Relaxed structures: MoSSe

One point defect at a time was put into MoSSe: S vacancy (site 2 of 4); S vacancy (site 4 of 4); Mo vacancy (site 1 of 4). The perfect cell has 36 atoms. Its lattice was held, and the atoms relaxed.

A neutral S vacancy (site 2 of 4) in MoSSe (P3m1), 36-atom cell, relaxed in PBE+D3(BJ) (VASP):
{"group": "P31m", "cell": {"a": 5.562, "c": 24.782}, "sites": [["Mo", "1a", 0, 0, 0.1232], ["Mo", "1a", 0, 0, 0.624], ["Mo", "2b", "1/3", "2/3", 0.1233], ["Mo", "2b", "1/3", "2/3", 0.6239], ["Mo", "3c", 0, 0.6628, 0.3748], ["Mo", "3c", 0, 0.6667, 0.8728], ["S", "1a", 0, 0, 0.3157], ["S", "1a", 0, 0, 0.8111], ["S", "2b", "1/3", "2/3", 0.312], ["S", "2b", "1/3", "2/3", 0.4372], ["S", "2b", "1/3", "2/3", 0.8111], ["S", "3c", 0, 0.6665, 0.0615], ["Se", "1a", 0, 0, 0.942], ["Se", "2b", "1/3", "2/3", 0.942], ["Se", "3c", 0, 0.6666, 0.6925], ["Se", "3c", 0, 0.667, 0.5553], ["Se", "3c", 0, 0.6672, 0.1924]]}

A neutral S vacancy (site 4 of 4) in MoSSe (P3m1), 36-atom cell, relaxed in PBE+D3(BJ) (VASP):
{"group": "P31m", "cell": {"a": 5.562, "c": 24.782}, "sites": [["Mo", "1a", 0, 0, 0.1235], ["Mo", "1a", 0, 0, 0.6245], ["Mo", "2b", "1/3", "2/3", 0.1234], ["Mo", "2b", "1/3", "2/3", 0.6246], ["Mo", "3c", 0, 0.6635, 0.8726], ["Mo", "3c", 0, 0.6667, 0.3745], ["S", "1a", 0, 0, 0.3122], ["S", "1a", 0, 0, 0.437], ["S", "2b", "1/3", "2/3", 0.3122], ["S", "2b", "1/3", "2/3", 0.437], ["S", "2b", "1/3", "2/3", 0.8109], ["S", "3c", 0, 0.667, 0.0617], ["Se", "1a", 0, 0, 0.9391], ["Se", "2b", "1/3", "2/3", 0.942], ["Se", "3c", 0, 0.6665, 0.1926], ["Se", "3c", 0, 0.6665, 0.556], ["Se", "3c", 0, 0.6672, 0.6932]]}

A neutral Mo vacancy (site 1 of 4) in MoSSe (P3m1), 36-atom cell, spin-polarized, relaxed in PBE+D3(BJ) (VASP):
{"group": "P31m", "cell": {"a": 5.562, "c": 24.782}, "sites": [["Mo", "1a", 0, 0, 0.6256], ["Mo", "2b", "1/3", "2/3", 0.1157], ["Mo", "2b", "1/3", "2/3", 0.6256], ["Mo", "3c", 0, 0.6662, 0.8746], ["Mo", "3c", 0, 0.6665, 0.3752], ["S", "1a", 0, 0, 0.3127], ["S", "1a", 0, 0, 0.4375], ["S", "1a", 0, 0, 0.813], ["S", "2b", "1/3", "2/3", 0.3129], ["S", "2b", "1/3", "2/3", 0.4376], ["S", "2b", "1/3", "2/3", 0.8129], ["S", "3c", 0, 0.6636, 0.0592], ["Se", "1a", 0, 0, 0.9435], ["Se", "2b", "1/3", "2/3", 0.9438], ["Se", "3c", 0, 0.66, 0.1888], ["Se", "3c", 0, 0.6667, 0.6942], ["Se", "3c", 0, 0.6667, 0.557]]}
